Crystal record: HfPtSi4 (Amm2)

HfPtSi4 was built from TiNiSi4 (Amm2; itself made from TiSi2 by substitution) by replacing Ni by Pt, then replacing Ti by Hf.

PBEsol: plane-wave DFT (GPAW), gave the structure

Computing times, on virtual CPUs of a shared server
Method | k-points | One run
PBEsol (GPAW) | 11×9×11 | 2.4 min on 8 CPUs
r2SCAN (VASP) | 11×9×11 | not given
One run is the wall time to compute the 6-atom cell from scratch, at fixed geometry with those k-points, plus any analysis of its bands, orbitals and charges, which differs between methods.

A machine-learned potential finds that this structure, once disturbed, distorts and gains at least 141 meV per atom. The density of states is a broadened average over interpolated bands, and can be 20% or more from the value at the Fermi level itself.

The crystal is orthorhombic (Amm2). Its primitive cell in extended XYZ format, in Å:
6
Lattice="0 -3.508 0 4.3145 0 0 0 1.754 5.9826" pbc="T T T"
Si 2.157 0 5.035
Si 0 -1.754 0.76
Si 2.157 -1.754 3.271
Si 0 0 2.905
Hf 2.157 0 1.151
Pt 0 -1.754 4.826

Formation energy (eV/atom): PBEsol gives −0.305
Volume per atom (Å³): PBEsol gives 15.09
Density of states at E_F (states/eV per atom): PBEsol gives 0.48

It has no band gap in PBEsol. The machine-learned potential PET-MAD-S 1.6 has no result, as it relaxes the parent to another structure.